Relaxed structures: Mg3Cd2HgS6

One point defect at a time was put into Mg3Cd2HgS6: Mg vacancy (site 1 of 3); Cd vacancy (site 2 of 2). The perfect cell has 36 atoms. Its lattice was held, and the atoms relaxed.

A neutral Mg vacancy (site 1 of 3) in Mg3Cd2HgS6 (Cm), 36-atom cell, spin-polarized, relaxed in r2SCAN:
35
Lattice="-6.7685 -6.1388 -0.0081 6.7685 -6.1388 0.0081 -4.91 0 10.4212" pbc="T T T"
Mg 0.007 -8.176 0.001
Mg 0.007 -4.102 0.001
S -0.548 -10.128 1.335
S -0.544 -6.139 1.287
S -0.548 -2.15 1.335
Cd -3.069 -6.139 1.643
Cd -3.021 -10.241 1.658
Cd -3.021 -2.037 1.658
S -3.727 -8.183 3.01
S 3.019 -6.139 3.008
S -3.727 -4.095 3.01
Mg -6.14 -8.168 3.443
Mg -6.14 -4.109 3.443
Mg 0.612 -6.139 3.451
S 0.089 -8.189 4.707
S -6.687 -6.139 4.705
S 0.089 -4.089 4.707
Hg -2.424 -8.177 5.188
Hg -2.424 -4.101 5.188
Hg -2.446 0 5.189
S -3.054 -10.221 6.588
S -3.044 -6.139 6.601
S -3.054 -2.057 6.588
Cd 1.205 -8.175 7.016
Cd -5.57 -6.139 6.988
Cd 1.205 -4.102 7.016
S -6.224 -8.179 8.348
S 0.56 -6.139 8.314
S -6.224 -4.099 8.348
Mg -1.887 -10.234 8.739
Mg -1.829 -6.139 8.742
Mg -1.887 -2.044 8.739
S -2.504 -8.175 9.919
S -9.254 -6.139 9.91
S -2.504 -4.103 9.919

A neutral Mg vacancy (site 1 of 3) in Mg3Cd2HgS6 (Cm), 36-atom cell, spin-polarized, relaxed in PBEsol:
35
Lattice="-6.7299 -6.1164 -0.0119 6.7299 -6.1164 0.0119 -4.8761 0 10.3457" pbc="T T T"
Mg 0.002 -8.162 0.014
Mg 0.002 -4.071 0.014
S -0.544 -10.145 1.291
S -0.558 -6.116 1.281
S -0.544 -2.088 1.291
Cd -2.986 -10.2 1.643
Cd -3.065 -6.116 1.603
Cd -2.986 -2.033 1.643
S -3.694 -8.15 2.981
S 3.014 -6.116 2.984
S -3.694 -4.083 2.981
Mg 0.61 -10.21 3.415
Mg 0.603 -6.116 3.437
Mg 0.61 -2.022 3.415
S 0.082 -8.161 4.696
S -6.654 -6.116 4.687
S 0.082 -4.071 4.696
Hg -2.413 -8.149 5.147
Hg -2.413 -4.084 5.147
Hg 4.298 -6.116 5.159
S -3.043 -10.185 6.524
S -3.02 -6.116 6.537
S -3.043 -2.048 6.524
Cd -5.523 -6.116 6.94
Cd 1.195 -8.124 6.982
Cd 1.195 -4.109 6.982
S -6.17 -8.151 8.267
S 0.616 -6.116 8.309
S -6.17 -4.082 8.267
Mg -8.599 -8.13 8.676
Mg -1.778 -6.116 8.681
Mg -8.599 -4.103 8.676
S -2.473 -8.148 9.856
S -9.258 -6.116 9.854
S -2.473 -4.085 9.856

A neutral Cd vacancy (site 2 of 2) in Mg3Cd2HgS6 (Cm), 36-atom cell, spin-polarized, relaxed in r2SCAN:
35
Lattice="-6.7685 -6.1388 -0.0081 6.7685 -6.1388 0.0081 -4.91 0 10.4212" pbc="T T T"
Mg -6.76 -6.139 0.023
Mg -0.005 -8.177 0.058
Mg -0.005 -4.101 0.058
S -0.542 -10.242 1.3
S -0.476 -6.139 1.303
S -0.542 -2.035 1.3
Cd -3.054 -10.203 1.693
Cd -3.054 -2.074 1.693
S -3.737 -8.131 2.952
S 3.013 -6.139 3.034
S -3.737 -4.147 2.952
Mg -6.138 -8.172 3.451
Mg 0.571 -6.139 3.487
Mg -6.138 -4.106 3.451
S 0.072 -8.205 4.729
S -6.686 -6.139 4.721
S 0.072 -4.073 4.729
Hg -2.507 -8.173 5.087
Hg -2.507 -4.105 5.087
Hg -9.207 -6.139 5.197
S -3.029 -10.214 6.597
S -3.024 -6.139 6.588
S -3.029 -2.063 6.597
Cd 1.209 -8.182 6.998
Cd -5.541 -6.139 7.002
Cd 1.209 -4.095 6.998
S -6.175 -8.191 8.366
S 0.564 -6.139 8.364
S -6.175 -4.086 8.366
Mg -8.585 -8.208 8.746
Mg -1.854 -6.139 8.735
Mg -8.585 -4.07 8.746
S -9.329 -6.139 9.78
S -2.503 -8.176 9.933
S -2.503 -4.102 9.933

A neutral Cd vacancy (site 2 of 2) in Mg3Cd2HgS6 (Cm), 36-atom cell, spin-polarized, relaxed in PBEsol:
35
Lattice="-6.7299 -6.1164 -0.0119 6.7299 -6.1164 0.0119 -4.8761 0 10.3457" pbc="T T T"
Mg -6.706 -6.116 0.021
Mg -0.008 -8.131 0.071
Mg -0.008 -4.101 0.071
S -0.557 -10.203 1.294
S -0.536 -6.116 1.305
S -0.557 -2.03 1.294
Cd -3.047 -10.158 1.691
Cd -3.047 -2.075 1.691
S -3.702 -8.075 2.91
S -3.702 -4.157 2.91
S 3.006 -6.116 3.013
Mg -6.097 -8.144 3.429
Mg -6.097 -4.089 3.429
Mg 0.556 -6.116 3.452
S 0.063 -8.174 4.713
S -6.656 -6.116 4.702
S 0.063 -4.059 4.713
Hg -2.493 -8.152 5.037
Hg -2.493 -4.081 5.037
Hg -9.159 -6.116 5.154
S -3.01 -10.175 6.529
S -3.004 -6.116 6.511
S -3.01 -2.058 6.529
Cd -5.496 -6.116 6.949
Cd 1.215 -4.078 6.949
Cd -5.515 -2.038 6.937
S -6.119 -8.161 8.286
S 0.586 -6.116 8.285
S -6.119 -4.072 8.286
Mg -8.529 -8.159 8.687
Mg -1.831 -6.116 8.665
Mg -8.529 -4.074 8.687
S -9.237 -6.116 9.767
S -2.475 -8.147 9.867
S -2.475 -4.086 9.867
